Relaxed structures: TaRuSi

Films of TaRuSi with (010) faces were cut to different thicknesses. Each has the bulk's composition, and bare surfaces. Indices refer to the conventional cell of the ordered crystal (P21/m). The in-plane lattice was held at the bulk's, and all atoms relaxed.

TaRuSi (P21/m), relaxed in PBEsol:
{"group": "P2_1/m", "cell": {"a": 6.393, "b": 3.712, "c": 10.959, "beta": 90.89}, "sites": [["Ru", "2e", 0.0148, 0.75, 0.5932], ["Ru", "2e", 0.1489, 0.75, 0.9587], ["Ru", "2e", 0.3592, 0.25, 0.2976], ["Si", "2e", 0.2339, 0.25, 0.0859], ["Si", "2e", 0.2377, 0.75, 0.4144], ["Si", "2e", 0.2752, 0.75, 0.7521], ["Ta", "2e", 0.0155, 0.75, 0.2069], ["Ta", "2e", 0.3417, 0.25, 0.5787], ["Ta", "2e", 0.4722, 0.25, 0.8844]]}

The (010) surface of TaRuSi (P21/m), 3.7 Å film, relaxed in r2SCAN:
18
Lattice="10.9867 0.004 0 -0.0978 6.4071 0 0 0 14.856" pbc="T T F"
Si 8.146 1.74 5.714
Ru 10.601 1.398 6.235
Si 10.8 5.143 6.201
Si 4.352 1.405 6.415
Ru 7.526 4.039 6.385
Ru 6.546 0.14 6.588
Ta 4.406 4.088 7.085
Ta 1.417 3.168 7.237
Ta 1.967 0.034 7.305
Ta 9.472 3.243 7.619
Ta 8.922 6.377 7.551
Ta 6.483 2.323 7.771
Ru 4.343 6.271 8.268
Si 6.537 5.006 8.441
Ru 3.363 2.372 8.471
Ru 0.288 5.013 8.621
Si 0.089 1.268 8.655
Si 2.743 4.671 9.142

The (010) surface of TaRuSi (P21/m), 3.7 Å film, relaxed in PBEsol:
18
Lattice="10.9582 0.0001 0 -0.0998 6.3918 0 0 0 14.856" pbc="T T F"
Si 8.112 1.736 5.758
Si 10.763 5.131 6.196
Ru 10.571 1.399 6.252
Si 4.352 1.4 6.378
Ru 7.483 4.029 6.422
Ru 6.525 0.115 6.6
Ta 4.419 4.089 7.058
Ta 1.414 3.156 7.217
Ta 1.962 0.051 7.296
Ta 9.444 3.236 7.639
Ta 8.897 6.341 7.56
Ta 6.44 2.303 7.798
Ru 4.333 6.277 8.256
Ru 3.375 2.363 8.434
Si 6.506 4.991 8.478
Ru 0.288 4.993 8.604
Si 0.096 1.26 8.66
Si 2.747 4.656 9.098

The (010) surface of TaRuSi (P21/m), 5.6 Å film, relaxed in r2SCAN:
27
Lattice="10.9867 0.004 0 -0.0978 6.4071 0 0 0 16.712" pbc="T T F"
Si 10.295 5.24 6.106
Ru 10.485 1.247 6.398
Si 4.417 1.425 6.42
Si 8.091 1.625 6.379
Ru 8.218 3.995 6.408
Ta 2.062 0.082 6.619
Ta 1.107 3.419 6.637
Ta 4.676 4.158 6.901
Ru 6.393 6.296 6.909
Ta 8.834 0.069 8.356
Si 0.651 1.573 8.356
Ta 6.11 2.055 8.356
Ru 3.007 2.265 8.356
Ta 9.444 3.223 8.356
Si 6.911 4.487 8.356
Si 2.537 4.629 8.356
Ru 0.239 5.596 8.356
Ru 4.159 6.305 8.356
Ta 4.676 4.158 9.811
Ru 6.393 6.296 9.803
Ta 2.062 0.082 10.093
Ta 1.107 3.419 10.075
Ru 10.485 1.247 10.314
Si 4.417 1.425 10.292
Si 8.091 1.625 10.333
Ru 8.218 3.995 10.304
Si 10.295 5.24 10.606

The (010) surface of TaRuSi (P21/m), 5.6 Å film, relaxed in PBEsol:
27
Lattice="10.9582 0.0001 0 -0.0998 6.3918 0 0 0 16.712" pbc="T T F"
Si 10.233 5.248 6.116
Ru 10.455 1.268 6.404
Si 4.433 1.399 6.415
Si 8.059 1.609 6.379
Ru 8.176 3.978 6.411
Ta 2.057 0.095 6.631
Ta 1.076 3.431 6.665
Ta 4.682 4.127 6.916
Ru 6.37 6.259 6.905
Ta 8.809 0.06 8.356
Si 0.668 1.57 8.356
Ta 6.116 2.039 8.356
Ru 3.023 2.25 8.356
Ta 9.429 3.206 8.356
Si 6.906 4.465 8.356
Si 2.539 4.624 8.356
Ru 0.22 5.58 8.356
Ru 4.155 6.3 8.356
Ta 4.682 4.127 9.796
Ru 6.37 6.259 9.807
Ta 1.076 3.431 10.047
Ta 2.057 0.095 10.081
Ru 10.455 1.268 10.308
Si 4.433 1.399 10.297
Si 8.059 1.609 10.333
Ru 8.176 3.978 10.301
Si 10.233 5.248 10.596

The (010) surface of TaRuSi (P21/m), 7.4 Å film, relaxed in r2SCAN:
36
Lattice="10.9867 0.004 0 -0.0978 6.4071 0 0 0 18.5681" pbc="T T F"
Si 10.389 4.928 6.209
Si 8.313 1.811 6.304
Ru 6.337 0.521 6.436
Ru 10.645 1.037 6.493
Si 3.966 1.565 6.535
Ta 2.019 6.082 6.49
Ta 1.656 3.208 6.711
Ta 4.323 4.133 6.846
Ru 7.765 4.12 6.802
Ta 8.744 6.268 8.048
Ta 9.781 3.068 8.167
Si 6.268 5.23 8.158
Ta 6.19 2.201 8.25
Ru 4.25 6.325 8.34
Si 0.995 1.438 8.428
Ru 0.398 5.48 8.359
Si 2.591 4.706 8.701
Ru 3.246 2.376 8.827
Ru 7.643 4.035 9.741
Si 8.298 1.705 9.867
Si 9.894 4.973 10.141
Ru 6.639 0.086 10.228
Ru 10.491 0.931 10.209
Ta 4.699 4.21 10.318
Si 4.621 1.181 10.41
Ta 1.108 3.343 10.401
Ta 2.145 0.143 10.52
Ta 6.566 2.278 11.722
Ru 3.124 2.291 11.766
Ta 9.233 3.203 11.857
Si 6.923 4.846 12.033
Ta 8.87 0.329 12.078
Ru 0.244 5.374 12.075
Ru 4.552 5.89 12.132
Si 2.576 4.6 12.264
Si 0.5 1.483 12.359

The (010) surface of TaRuSi (P21/m), 7.4 Å film, relaxed in PBEsol:
36
Lattice="10.9582 0.0001 0 -0.0998 6.3918 0 0 0 18.5681" pbc="T T F"
Si 8.293 1.836 6.334
Si 10.295 4.899 6.252
Ru 6.428 0.371 6.501
Ru 10.618 1.043 6.524
Si 3.987 1.572 6.527
Ta 1.989 6.087 6.511
Ta 1.6 3.227 6.731
Ta 4.307 4.132 6.831
Ru 7.71 4.133 6.818
Ta 8.659 6.259 8.056
Ta 6.204 2.207 8.203
Ta 9.782 3.036 8.204
Si 6.208 5.127 8.256
Ru 4.243 6.327 8.285
Si 1.016 1.432 8.444
Ru 0.389 5.468 8.366
Si 2.595 4.703 8.699
Ru 3.23 2.384 8.793
Ru 7.629 4.008 9.775
Si 8.263 1.688 9.869
Si 9.842 4.96 10.124
Ru 10.469 0.924 10.202
Ru 6.616 0.065 10.283
Si 4.65 1.265 10.312
Ta 1.077 3.356 10.365
Ta 4.655 4.185 10.365
Ta 2.199 0.132 10.512
Ta 6.552 2.26 11.737
Ru 3.149 2.259 11.75
Ta 9.259 3.165 11.837
Si 6.872 4.82 12.041
Ru 0.24 5.349 12.044
Ta 8.87 0.305 12.057
Ru 4.43 6.021 12.067
Si 2.565 4.556 12.234
Si 0.564 1.493 12.316
